Relaxed structures: La2Pd4AgSi3

In La2Pd4AgSi3, one Si atom in 12 (4-fold site) was replaced by Al or Sb. All runs used one cell of 40 atoms, in which the atoms and the lattice relaxed.

La2Pd4AgSi3 (P-4m2), relaxed in BEEF-vdW (VASP):
{"group": "P-4m2", "cell": {"a": 4.372, "c": 10.236}, "sites": [["Ag", "1c", 0.5, 0.5, 0.5], ["La", "2g", 0, 0.5, 0.2517], ["Pd", "1a", 0, 0, 0], ["Pd", "1b", 0.5, 0.5, 0], ["Pd", "2g", 0, 0.5, 0.6471], ["Si", "1d", 0, 0, 0.5], ["Si", "2g", 0, 0.5, 0.8804]]}

La2Pd4AgSi3 (P-4m2), relaxed in r2SCAN+SOC (our DFT code):
{"group": "P-4m2", "cell": {"a": 4.34, "c": 10.097}, "sites": [["Ag", "1c", 0.5, 0.5, 0.5], ["La", "2g", 0, 0.5, 0.2523], ["Pd", "1a", 0, 0, 0], ["Pd", "1b", 0.5, 0.5, 0], ["Pd", "2g", 0, 0.5, 0.644], ["Si", "1d", 0, 0, 0.5], ["Si", "2g", 0, 0.5, 0.8797]]}

Al substituting for Si (4-fold site) in La2Pd4AgSi3 (P-4m2), 1 in 12, relaxed in r2SCAN (our DFT code):
{"group": "I-4m2", "cell": {"a": 8.645, "c": 20.46}, "sites": [["Ag", "8g", 0.2395, 0.2395, 0], ["Al", "2a", 0, 0, 0], ["La", "8i", 0, 0.2436, 0.3773], ["La", "8i", 0, 0.254, 0.8729], ["Pd", "2c", 0, 0.5, 0.25], ["Pd", "2d", 0, 0.5, 0.75], ["Pd", "4e", 0, 0, 0.2522], ["Pd", "8h", 0.2489, 0.2511, 0.75], ["Pd", "8i", 0, 0.2497, 0.5685], ["Pd", "8i", 0, 0.2608, 0.0782], ["Si", "2b", 0, 0, 0.5], ["Si", "4f", 0, 0.5, 0.5005], ["Si", "8i", 0, 0.2476, 0.1932], ["Si", "8i", 0, 0.2506, 0.6874]]}

Al substituting for Si (4-fold site) in La2Pd4AgSi3 (P-4m2), 1 in 12, relaxed in PBEsol (our DFT code):
{"group": "I-4m2", "cell": {"a": 8.493, "c": 20.594}, "sites": [["Ag", "8g", 0.2395, 0.2395, 0], ["Al", "2a", 0, 0, 0], ["La", "8i", 0, 0.2437, 0.3774], ["La", "8i", 0, 0.2525, 0.8735], ["Pd", "2c", 0, 0.5, 0.25], ["Pd", "2d", 0, 0.5, 0.75], ["Pd", "4e", 0, 0, 0.2523], ["Pd", "8h", 0.2482, 0.2518, 0.75], ["Pd", "8i", 0, 0.2498, 0.5693], ["Pd", "8i", 0, 0.2623, 0.0786], ["Si", "2b", 0, 0, 0.5], ["Si", "4f", 0, 0.5, 0.5009], ["Si", "8i", 0, 0.2472, 0.1924], ["Si", "8i", 0, 0.251, 0.6866]]}

Al substituting for Si (4-fold site) in La2Pd4AgSi3 (P-4m2), 1 in 12, relaxed in BEEF-vdW (VASP):
{"group": "I-4m2", "cell": {"a": 8.689, "c": 20.824}, "sites": [["Ag", "8g", 0.2386, 0.2386, 0], ["Al", "2a", 0, 0, 0], ["La", "8i", 0, 0.2429, 0.3768], ["La", "8i", 0, 0.2538, 0.8721], ["Pd", "2c", 0, 0.5, 0.25], ["Pd", "2d", 0, 0.5, 0.75], ["Pd", "4e", 0, 0, 0.2526], ["Pd", "8h", 0.2483, 0.2517, 0.75], ["Pd", "8i", 0, 0.2498, 0.5698], ["Pd", "8i", 0, 0.2616, 0.0801], ["Si", "2b", 0, 0, 0.5], ["Si", "4f", 0, 0.5, 0.5006], ["Si", "8i", 0, 0.2473, 0.1936], ["Si", "8i", 0, 0.2509, 0.6871]]}

Al substituting for Si (4-fold site) in La2Pd4AgSi3 (P-4m2), 1 in 12, relaxed in r2SCAN+SOC (our DFT code):
{"group": "I-4m2", "cell": {"a": 8.643, "c": 20.453}, "sites": [["Ag", "8g", 0.2396, 0.2396, 0], ["Al", "2a", 0, 0, 0], ["La", "8i", 0, 0.2438, 0.3773], ["La", "8i", 0, 0.2539, 0.873], ["Pd", "2c", 0, 0.5, 0.25], ["Pd", "2d", 0, 0.5, 0.75], ["Pd", "4e", 0, 0, 0.2522], ["Pd", "8h", 0.2488, 0.2512, 0.75], ["Pd", "8i", 0, 0.2497, 0.5685], ["Pd", "8i", 0, 0.2607, 0.078], ["Si", "2b", 0, 0, 0.5], ["Si", "4f", 0, 0.5, 0.5005], ["Si", "8i", 0, 0.2476, 0.1931], ["Si", "8i", 0, 0.2506, 0.6874]]}

Al substituting for Si (4-fold site) in La2Pd4AgSi3 (P-4m2), 1 in 12, relaxed in HSE06 (our DFT code):
{"group": "I-4m2", "cell": {"a": 8.694, "c": 20.203}, "sites": [["Ag", "8g", 0.2386, 0.2386, 0], ["Al", "2a", 0, 0, 0], ["La", "8i", 0, 0.2415, 0.3775], ["La", "8i", 0, 0.256, 0.8723], ["Pd", "2c", 0, 0.5, 0.25], ["Pd", "2d", 0, 0.5, 0.75], ["Pd", "4e", 0, 0, 0.2524], ["Pd", "8h", 0.2495, 0.2505, 0.75], ["Pd", "8i", 0, 0.2499, 0.5681], ["Pd", "8i", 0, 0.2626, 0.0792], ["Si", "2b", 0, 0, 0.5], ["Si", "4f", 0, 0.5, 0.5006], ["Si", "8i", 0, 0.2475, 0.1949], ["Si", "8i", 0, 0.2511, 0.6883]]}

Sb substituting for Si (4-fold site) in La2Pd4AgSi3 (P-4m2), 1 in 12, relaxed in r2SCAN (our DFT code):
{"group": "I-4m2", "cell": {"a": 8.696, "c": 20.37}, "sites": [["Ag", "8g", 0.2469, 0.2469, 0], ["La", "8i", 0, 0.2462, 0.3759], ["La", "8i", 0, 0.2544, 0.8737], ["Pd", "2c", 0, 0.5, 0.25], ["Pd", "2d", 0, 0.5, 0.75], ["Pd", "4e", 0, 0, 0.2504], ["Pd", "8h", 0.249, 0.251, 0.75], ["Pd", "8i", 0, 0.2506, 0.5708], ["Pd", "8i", 0, 0.2677, 0.0769], ["Sb", "2a", 0, 0, 0], ["Si", "2b", 0, 0, 0.5], ["Si", "4f", 0, 0.5, 0.5009], ["Si", "8i", 0, 0.249, 0.1925], ["Si", "8i", 0, 0.2502, 0.6888]]}

Sb substituting for Si (4-fold site) in La2Pd4AgSi3 (P-4m2), 1 in 12, relaxed in PBEsol (our DFT code):
{"group": "I-4m2", "cell": {"a": 8.548, "c": 20.485}, "sites": [["Ag", "8g", 0.2484, 0.2484, 0], ["La", "8i", 0, 0.2468, 0.3761], ["La", "8i", 0, 0.2532, 0.8743], ["Pd", "2c", 0, 0.5, 0.25], ["Pd", "2d", 0, 0.5, 0.75], ["Pd", "4e", 0, 0, 0.2502], ["Pd", "8h", 0.2491, 0.2509, 0.75], ["Pd", "8i", 0, 0.2509, 0.5722], ["Pd", "8i", 0, 0.2667, 0.0767], ["Sb", "2a", 0, 0, 0], ["Si", "2b", 0, 0, 0.5], ["Si", "4f", 0, 0.5, 0.5012], ["Si", "8i", 0, 0.2493, 0.1911], ["Si", "8i", 0, 0.2502, 0.6886]]}

Sb substituting for Si (4-fold site) in La2Pd4AgSi3 (P-4m2), 1 in 12, relaxed in BEEF-vdW (VASP):
{"group": "I-4m2", "cell": {"a": 8.754, "c": 20.684}, "sites": [["Ag", "8g", 0.2464, 0.2464, 0], ["La", "8i", 0, 0.2449, 0.3753], ["La", "8i", 0, 0.2537, 0.8729], ["Pd", "2c", 0, 0.5, 0.25], ["Pd", "2d", 0, 0.5, 0.75], ["Pd", "4e", 0, 0, 0.2506], ["Pd", "8h", 0.2488, 0.2512, 0.75], ["Pd", "8i", 0, 0.2508, 0.5722], ["Pd", "8i", 0, 0.2695, 0.0788], ["Sb", "2a", 0, 0, 0], ["Si", "2b", 0, 0, 0.5], ["Si", "4f", 0, 0.5, 0.5014], ["Si", "8i", 0, 0.2487, 0.193], ["Si", "8i", 0, 0.2505, 0.6889]]}

Sb substituting for Si (4-fold site) in La2Pd4AgSi3 (P-4m2), 1 in 12, relaxed in r2SCAN+SOC (our DFT code):
{"group": "I-4m2", "cell": {"a": 8.696, "c": 20.364}, "sites": [["Ag", "8g", 0.2472, 0.2472, 0], ["La", "8i", 0, 0.2464, 0.3758], ["La", "8i", 0, 0.2543, 0.8737], ["Pd", "2c", 0, 0.5, 0.25], ["Pd", "2d", 0, 0.5, 0.75], ["Pd", "4e", 0, 0, 0.2503], ["Pd", "8h", 0.2491, 0.2509, 0.75], ["Pd", "8i", 0, 0.2506, 0.5708], ["Pd", "8i", 0, 0.2676, 0.0768], ["Sb", "2a", 0, 0, 0], ["Si", "2b", 0, 0, 0.5], ["Si", "4f", 0, 0.5, 0.5009], ["Si", "8i", 0, 0.249, 0.1924], ["Si", "8i", 0, 0.2502, 0.6889]]}

Sb substituting for Si (4-fold site) in La2Pd4AgSi3 (P-4m2), 1 in 12, relaxed in HSE06 (our DFT code):
{"group": "I-4m2", "cell": {"a": 8.769, "c": 20.006}, "sites": [["Ag", "8g", 0.2453, 0.2453, 0], ["La", "8i", 0, 0.2448, 0.3765], ["La", "8i", 0, 0.2563, 0.874], ["Pd", "2c", 0, 0.5, 0.25], ["Pd", "2d", 0, 0.5, 0.75], ["Pd", "4e", 0, 0, 0.2505], ["Pd", "8h", 0.2495, 0.2505, 0.75], ["Pd", "8i", 0, 0.2502, 0.5699], ["Pd", "8i", 0, 0.2668, 0.078], ["Sb", "2a", 0, 0, 0], ["Si", "2b", 0, 0, 0.5], ["Si", "4f", 0, 0.5, 0.5003], ["Si", "8i", 0, 0.2491, 0.195], ["Si", "8i", 0, 0.2505, 0.69]]}
